Crystal record: LiCuNiF4 (Imma)

The starting structure is that of Li2NiF4 (Imma), with the Li on one of its sites replaced by Cu.

VASP relaxed the atoms and the lattice in PBE+U, with PBE PAW potentials (Li_sv, F, Ni_pv, Cu), a 520 eV cutoff, Gaussian smearing of 0.05 eV, U = 6.2 eV on Ni d and 5×5×5 k-points along the computed cell's own vectors. r2SCAN was run once at that geometry, with no U, from the same starting spins. The spins are collinear and spin–orbit coupling is left out, so no moment has an orbital part. An atom's moment is the part within a sphere round it, so the atoms' moments needn't add up to the cell's. In a test, such moments on V to Ni lay typically 0.2 to 0.4 μB from measured ordered moments. In a test, a search of spin orders like the one below ended with antiparallel spins for three in four known antiferromagnets, and with parallel ones for seven in eight ferromagnets.

Computing times, on virtual CPUs of a shared Intel Xeon server
Method | k-points | Work | Runs | Total CPU time
PBE+U (VASP) | 5×5×5 | 1 cell of 14 atoms, relaxed | 6 | 6.2 h
r2SCAN (VASP) | 5×5×5 | 1 cell of 14 atoms, fixed geometry | 1 | 68 min
A total includes any relaxation, mostly from another method's geometry, and further runs for band edges, spin states, other properties or references, whose cells and meshes can differ.

A machine-learned potential finds that the relaxed structure, once disturbed, distorts and gains about 19 meV per atom or more. The PBE+U formation energy is against the pure elements, each relaxed by the same method but with no U on Ni. It includes the fitted corrections of Wang et al. (2021) that the Materials Project uses: −0.462 eV for each F and −2.541 eV for each Ni. In a test on known compounds, such values lay typically 0.05 eV per atom from measured enthalpies, and over 0.18 in one case of ten. It doesn't show whether the crystal is stable against other compounds.

Property | Method and value
Net spin moment of the 14-atom cell | PBE+U gives 4.00 μB, r2SCAN gives 4.00 μB
Formation energy | PBE+U gives −2.178 eV/atom
Volume | PBE+U gives 11.72 Å³ per atom

In PBE+U the state given has parallel spins, and a gap at the computed k-points. Its spins started with sizes of 3 μB on Ni and 1 μB on Cu. The crystal was first relaxed from a start with parallel spins, and two other patterns of signs were then tried at that geometry. The first state is the one given. The nearest other had antiparallel spins that cancel, and lay within 1 meV per atom of Ni of it, above or below. So small a difference leaves the true order open. The relaxation kept the symmetry of the atoms and their starting spins. Any distortions of under 0.02 Å were then averaged out.

The crystal is orthorhombic, Imma (No. 74), with a = 5.720 Å, b = 6.197 Å, c = 9.256 Å. These and the sites are of the conventional cell, and the computed one has 14 atoms.

Element | Site | Position | Spin moment in PBE+U (μB) | Spin moment in r2SCAN (μB)
Li | 4e | 0, 1/4, 0.3547 | 0.00 | 0.00
F | 8i | 0.2370, 1/4, 0.0090 | 0.05 | 0.07
F | 8h | 0, 0.0133, 0.2192 | 0.02 | 0.04
Ni | 4a | 0, 0, 0 | 1.84 | 1.75
Cu | 4d | 1/4, 1/4, 3/4 | 0.00 | 0.01